Relaxed structures: Mg2SSe

In Mg2SSe, every Mg atom was replaced by Ca, Zn or Cd. Each began in the structure of Mg2SSe, and the atoms and the lattice relaxed within its symmetry.

Ca2SSe (R-3m), relaxed in PBEsol (VASP):
{"group": "R-3m", "cell": {"a": 4.069, "c": 39.912}, "sites": [["Ca", "3a", 0, 0, 0], ["Ca", "3b", 0, 0, 0.5], ["Ca", "6c", 0, 0, 0.253], ["S", "6c", 0, 0, 0.3735], ["Se", "6c", 0, 0, 0.1235]]}

Cd2SSe (R-3m), relaxed in PBEsol (VASP):
{"group": "R-3m", "cell": {"a": 3.899, "c": 38.357}, "sites": [["Cd", "3a", 0, 0, 0], ["Cd", "3b", 0, 0, 0.5], ["Cd", "6c", 0, 0, 0.2535], ["S", "6c", 0, 0, 0.3733], ["Se", "6c", 0, 0, 0.1234]]}
